Crystal record: Sr2NiWS6 (Fm-3m)

Sr2NiWS6 was modelled from Sr2CuWO6 (Fm-3m) by replacing O by S, then replacing Cu by Ni.

How was it computed?
PBE: plane-wave DFT (VASP), gave the structure
PET-OMat-S: machine-learned potential, relaxed for itself

Computing times, on virtual CPUs of a shared server
Method | k-points | One run
PBE (VASP) | 6×6×6 | 2.7 min on 1 CPU
PET-OMat-S | n/a | under 1 s on 1 CPU
One run is the wall time to compute the 10-atom cell from scratch, at fixed geometry with those k-points, plus any analysis of its bands, orbitals and charges, which differs between methods.

A machine-learned potential finds that this structure, once disturbed, distorts and gains at least 140 meV per atom. The density of states is a broadened average over interpolated bands, and can be 20% or more from the value at the Fermi level itself. The properties listed below are for a state with no moment on Ni. The formation energy's elemental references include the S8 molecule.

Where are the atoms?
The crystal is cubic (Fm-3m). Its primitive cell in POSCAR format:
Sr2NiWS6
1.0
0 4.7162 4.7162
4.7162 0 4.7162
4.7162 4.7162 0
S Ni Sr W
6 1 2 1
Direct
0.7524 0.2476 0.2476
0.2476 0.7524 0.7524
0.2476 0.7524 0.2476
0.7524 0.2476 0.7524
0.2476 0.2476 0.7524
0.7524 0.7524 0.2476
0 0 0
0.25 0.25 0.25
0.75 0.75 0.75
0.5 0.5 0.5

What is known of its stability?
At 0 K, PET-OMat-S finds it unstable, with imaginary vibration at the zone centre (down to 135i cm⁻¹).

What does the calculation predict?
Property | Method and value
Formation energy (eV/atom) | PBE gives −0.844, PET-OMat-S gives −0.849
Volume per atom (Å³) | PBE gives 20.98, PET-OMat-S gives 20.91
Bulk modulus (GPa) | PET-OMat-S gives 69
Density of states at E_F (states/eV per atom) | PBE gives 0.44

It has no band gap in PBE, and the states at the Fermi level are mainly S p and Ni d.